Relaxed structures: W3Mo2S6Se4

Sheets with different numbers of layers were taken from layered W3Mo2S6Se4, stacked as in the bulk. Each sheet stands free in vacuum, and its atoms and in-plane lattice relaxed.

W3Mo2S6Se4 (Cm), relaxed in rVV10:
{"group": "Cm", "cell": {"a": 12.869, "b": 3.274, "c": 14.729, "beta": 107.97}, "sites": [["Mo", "2a", 0.0029, 0, 0.9973], ["Mo", "2a", 0.2018, 0, 0.3992], ["S", "2a", 0.0558, 0.5, 0.3436], ["S", "2a", 0.0819, 0.5, 0.9142], ["S", "2a", 0.3546, 0, 0.9518], ["S", "2a", 0.3782, 0, 0.5232], ["S", "2a", 0.4607, 0.5, 0.1479], ["S", "2a", 0.4756, 0.5, 0.719], ["Se", "2a", 0.1331, 0, 0.5462], ["Se", "2a", 0.1995, 0, 0.1126], ["Se", "2a", 0.2359, 0.5, 0.7537], ["Se", "2a", 0.301, 0.5, 0.3198], ["W", "2a", 0.1077, 0.5, 0.1988], ["W", "2a", 0.2944, 0.5, 0.6014], ["W", "2a", 0.3979, 0, 0.8028]]}

A sheet of W3Mo2S6Se4 (Cm), 1 layer, relaxed in r2SCAN+D3(BJ):
15
Lattice="14.0169 -0.0003 0 -0.371 3.2039 0 0 0 16.6251" pbc="T T F"
Se 3.636 0.421 6.51
Se 6.337 2.357 6.533
S 9.291 1.076 6.847
S 0.666 1.701 6.777
S 11.79 2.989 6.895
W 5.52 0.639 8.198
W 2.548 1.919 8.236
Mo 8.12 2.564 8.326
Mo 0.031 0.004 8.367
W 11.072 1.282 8.428
S 3.691 0.427 9.74
S 6.198 2.341 9.751
S 0.813 1.718 9.872
Se 9.159 1.061 10.07
Se 11.855 2.996 10.116

A sheet of W3Mo2S6Se4 (Cm), 1 layer, relaxed in rVV10:
15
Lattice="14.2045 -0.0007 0 -0.3761 3.2476 0 0 0 16.6251" pbc="T T F"
Se 3.684 0.427 6.474
Se 6.424 2.389 6.496
S 9.415 1.09 6.827
S 0.674 1.724 6.755
S 11.948 3.029 6.876
W 5.594 0.648 8.195
W 2.581 1.944 8.235
Mo 8.229 2.598 8.326
Mo 0.032 0.004 8.369
W 11.22 1.299 8.431
S 3.74 0.433 9.76
S 6.28 2.373 9.77
S 0.824 1.741 9.896
Se 9.28 1.075 10.104
Se 12.015 3.037 10.153

A sheet of W3Mo2S6Se4 (Cm), 2 layers, relaxed in r2SCAN+D3(BJ):
30
Lattice="14.0143 -0.0002 0 -0.3709 3.2032 0 0 0 23.0021" pbc="T T F"
Se 3.624 0.42 6.528
Se 6.323 2.355 6.538
S 9.28 1.075 6.839
S 0.662 1.7 6.785
S 11.784 2.988 6.888
W 5.513 0.638 8.208
W 2.537 1.917 8.253
Mo 8.115 2.563 8.323
Mo 0.019 0.002 8.371
W 11.061 1.281 8.419
S 3.685 0.427 9.753
S 6.2 2.341 9.755
S 0.792 1.715 9.881
Se 9.155 1.06 10.066
Se 11.835 2.994 10.11
Se 5.682 0.658 12.92
Se 2.629 1.928 12.895
S 0.034 0.004 13.14
S 8.255 2.579 13.221
S 11.135 1.289 13.255
W 1.904 0.221 14.614
W 4.502 2.144 14.589
Mo 7.468 0.865 14.707
Mo 13.027 1.509 14.724
W 10.048 2.787 14.788
S 5.552 0.643 16.141
S 2.668 1.932 16.125
S 0.158 0.018 16.235
Se 8.146 2.566 16.444
Se 11.206 1.298 16.473

A sheet of W3Mo2S6Se4 (Cm), 2 layers, relaxed in rVV10:
30
Lattice="14.2173 -0.0006 0 -0.3764 3.2504 0 0 0 23.0021" pbc="T T F"
Se 3.677 0.426 6.477
Se 6.418 2.39 6.488
S 0.67 1.725 6.749
S 9.416 1.09 6.807
S 11.956 3.031 6.857
W 5.594 0.648 8.189
W 2.572 1.945 8.237
Mo 8.234 2.6 8.309
Mo 0.022 0.003 8.358
W 11.222 1.3 8.408
S 3.74 0.433 9.757
S 6.291 2.375 9.759
S 0.804 1.74 9.89
Se 9.287 1.075 10.089
Se 12.01 3.038 10.133
Se 5.765 0.668 12.898
Se 2.665 1.956 12.873
S 0.033 0.004 13.132
S 11.296 1.308 13.25
S 8.373 2.617 13.216
W 1.93 0.223 14.627
W 4.566 2.176 14.6
Mo 7.575 0.877 14.721
Mo 13.216 1.53 14.739
W 10.192 2.827 14.805
S 5.631 0.652 16.175
S 2.705 1.96 16.158
S 0.158 0.018 16.272
Se 11.369 1.317 16.522
Se 8.261 2.604 16.492
